Computed properties of Ru3Rh2Co7 (P3m1)

The starting structure is that of Co (P6_3/mmc), with 1/4 of the Co replaced by Ru and 1/6 of the Co replaced by Rh in one ordered arrangement.

We optimised the atoms and lattice with plane-wave PBEsol in our DFT code, keeping the symmetry. For comparison we relaxed it with the machine-learned potential MACE-MPA-0.

Computing times, on virtual CPUs of a shared AMD EPYC server
Method | k-points | One run
PBEsol (our DFT code) | 14×14×1 | 2 min on 1 CPU
r2SCAN (our DFT code) | 14×14×1 | 66 s on 2 CPUs
rMS-RPBEl (VASP) | 14×14×1 | not given
MGGAC (VASP) | 14×14×1 | not given
HSE06 (our DFT code) | 13×13×1 | 5.1 min on 12 CPUs
MACE-MPA-0 | n/a | under 1 s on 1 CPU
One run is the wall time to compute the 12-atom cell from scratch, at fixed geometry with those k-points, plus any analysis of its bands, orbitals and charges, which differs between methods.

The density of states is a broadened average over interpolated bands, and can be 20% or more from the value at the Fermi level itself. Bulk Ru3Rh2Co7 was computed with parallel spins. At its relaxed geometry under PBEsol, the lower of two antiparallel starts ends within 15 meV per magnetic atom, so the true order is left open. The k-mesh alone can make changes of about 3% in the density of states, so its trend here is hardly resolved.

The crystal is trigonal (P3m1). Its primitive cell in POSCAR format:
Ru3Rh2Co7
1.0
2.6 0 0
-1.3 2.2516 0
0 0 24.2404
Co Ru Rh
7 3 2
Direct
0.6667 0.3333 0.1267
0.6667 0.3333 0.2915
0.6667 0.3333 0.4632
0.3333 0.6667 0.5415
0.6667 0.3333 0.6208
0.3333 0.6667 0.877
0.6667 0.3333 0.955
0.3333 0.6667 0.2091
0.3333 0.6667 0.7048
0.6667 0.3333 0.7922
0.3333 0.6667 0.041
0.3333 0.6667 0.3772

At 0 K, PBEsol finds no imaginary vibration at the zone centre, though the hybrid HSE06 in our DFT code finds it unstable, with imaginary vibration at the zone centre (down to 273i cm⁻¹). In PBEsol it is unstable against its elements.

Property | Method and value
Formation energy (eV/atom) | PBEsol gives 0.103, MACE-MPA-0 gives 0.096
Bulk modulus (GPa) | PBEsol gives 259, MACE-MPA-0 gives 225
Density of states within 0.4 eV of E_F (states/eV per atom) | PBEsol gives 1.18
Shear modulus (GPa) | PBEsol gives 128, MACE-MPA-0 gives 116

The hybrid HSE06 in our DFT code disagrees on the density of states within 0.4 eV of E_F, giving 0.49 states/eV per atom. Local-orbital PBEsol in the program CP2K has no result, as it didn't converge within the allowed steps.